GeVP3 (Pnma)

The starting structure is that of AlSiP3 (Pnma), with Al replaced by V, and Si replaced by Ge.

Method
VASP relaxed the atoms and the lattice in PBE, with PBE PAW potentials (P, V_pv, Ge_d), a 520 eV cutoff, Gaussian smearing of 0.1 eV and 5×3×5 k-points along the computed cell's own vectors. The spins are collinear and spin–orbit coupling is left out, so no moment has an orbital part. An atom's moment is the part within a sphere round it, so the atoms' moments needn't add up to the cell's. In a test, such moments on V to Ni lay typically 0.2 to 0.4 μB from measured ordered moments. In a test, a search of spin orders like the one below ended with antiparallel spins for three in four known antiferromagnets, and with parallel ones for seven in eight ferromagnets.

Computing times, on virtual CPUs of a shared server
Method | k-points | Work | Runs | Total CPU time
PBE (VASP) | 5×3×5 | 1 cell of 20 atoms, relaxed | 5 | 2.3 h
A total includes any relaxation, mostly from another method's geometry, and further runs for band edges, spin states, other properties or references, whose cells and meshes can differ.

The PBE formation energy is against the pure elements, each relaxed by the same method, and has no fitted corrections. In a test on known compounds, such values lay typically 0.05 eV per atom from measured enthalpies, and over 0.18 in one case of ten. It doesn't show whether the crystal is stable against other compounds.

Structure
The crystal is orthorhombic (Pnma). Its 20-atom cell in fractional coordinates:
a, b, c = 6.057, 9.793, 6.093 Å; α, β, γ = 90°, 90°, 90°
P 0.4018 0.25 0.57
P 0.1184 0.5483 0.6178
P 0.6184 0.9517 0.8822
P 0.3816 0.4517 0.1178
P 0.3816 0.0483 0.1178
P 0.8816 0.4517 0.3822
P 0.1184 0.9517 0.6178
P 0.6184 0.5483 0.8822
P 0.9018 0.25 0.93
P 0.0982 0.75 0.07
P 0.5982 0.75 0.43
P 0.8816 0.0483 0.3822
V 0 0 0
V 0.5 0.5 0.5
V 0.5 0 0.5
V 0 0.5 0
Ge 0.0023 0.25 0.555
Ge 0.9977 0.75 0.445
Ge 0.4977 0.75 0.055
Ge 0.5023 0.25 0.945

Spin moments in μB, in the same order of atoms:
PBE: −0.04 −0.03 −0.03 −0.03 −0.03 −0.03 −0.03 −0.03 −0.04 −0.04 −0.04 −0.03 1.72 1.72 1.72 1.72 0.03 0.03 0.03 0.03

Results
Property | Method and value
Net spin moment of the 20-atom cell | PBE gives 7.96 μB
Formation energy | PBE gives −0.137 eV/atom
Volume | PBE gives 18.07 Å³ per atom

In PBE the state given has parallel spins, and no gap or one of under 0.1 eV. Its spins started with sizes of 2.5 μB on V. The crystal was first relaxed from a start with parallel spins, and two other patterns of signs were then tried at that geometry. The first state is the one given. The nearest other had antiparallel spins that cancel, and lay 7 meV per atom of V above it. So small a difference leaves the true order open. The relaxation kept the symmetry of the atoms and their starting spins. Any distortions of under 0.02 Å were then averaged out.